Sr2GaPO6 (Fm-3m)

Sr2GaPO6 was modelled from Sr2GaSbO6 (I4/m) by replacing Sb by P.

Structure relaxed by r2SCAN in our DFT code. Also run on that structure: the hybrid HSE06 (our DFT code).

Computing times, on virtual CPUs of a shared AMD EPYC server
Method | k-points | One run
r2SCAN (our DFT code) | 7×7×7 | 33 s on 1 CPU
r2SCAN+rVV10 (VASP) | 7×7×7 | not given
HSE06 (our DFT code) | 4×4×4 | 46 s on 1 CPU
PBE0 (our DFT code) | 4×4×4 | 51 s on 1 CPU
One run is the wall time to compute the 10-atom cell from scratch, at fixed geometry with those k-points, plus any analysis of its bands, orbitals and charges, which differs between methods.

The formation energy's elemental references include orthorhombic P. For the thermal conductivity, force constants were fitted to randomly displaced supercells, with k-meshes of their own, for the phonons' Boltzmann equation with three-phonon, four-phonon and isotope scattering. The crystal is perfect, ordered and at its 0 K volume, and conduction and scattering by electrons are left out. With r2SCAN or PBEsol, half of about 90 measured crystals came within a fifth and nine in ten within a factor of 2, not counting the softest and most anharmonic, for which no value is given. Heat that tunnels between modes is added, by Wigner's formula. A learned potential lacks long-range dipole forces, and is typically 10 to 25% from DFT.

Method | Band gap (eV) | Formation energy (eV/atom) | Volume per atom (Å³) | Mean lattice thermal conductivity at 300 K (W/(m K))
r2SCAN | 1.79 | −2.572 | 10.40 | 8.47
HSE06 | 2.89 | n/a | n/a | n/a

In r2SCAN the gap is direct; the valence edge is mainly O p; the conduction edge is mainly Ga s, P s and O s. Local-orbital PBEsol in the program CP2K disagrees on the band gap, giving 0.66 eV. PBE0 typically makes a semiconductor's gap 0.5 eV too wide. The hybrid PBE0 in our DFT code disagrees on the band gap, giving 3.63 eV.

At 0 K, r2SCAN finds no imaginary vibration at the zone centre.

The crystal is cubic (Fm-3m). Its primitive cell in POSCAR format:
Sr2GaPO6
1.0
-2.6389 2.6389 3.7321
2.6389 -2.6389 3.7321
2.6389 2.6389 -3.7321
O Ga Sr P
6 1 2 1
Direct
0.2671 0.2671 0
0.7329 0.7329 0
0.2672 0.2672 0.5344
0.7328 0.7328 0.4656
0.2672 0.7328 0
0.7328 0.2672 0
0 0 0
0.75 0.25 0.5
0.25 0.75 0.5
0.5 0.5 0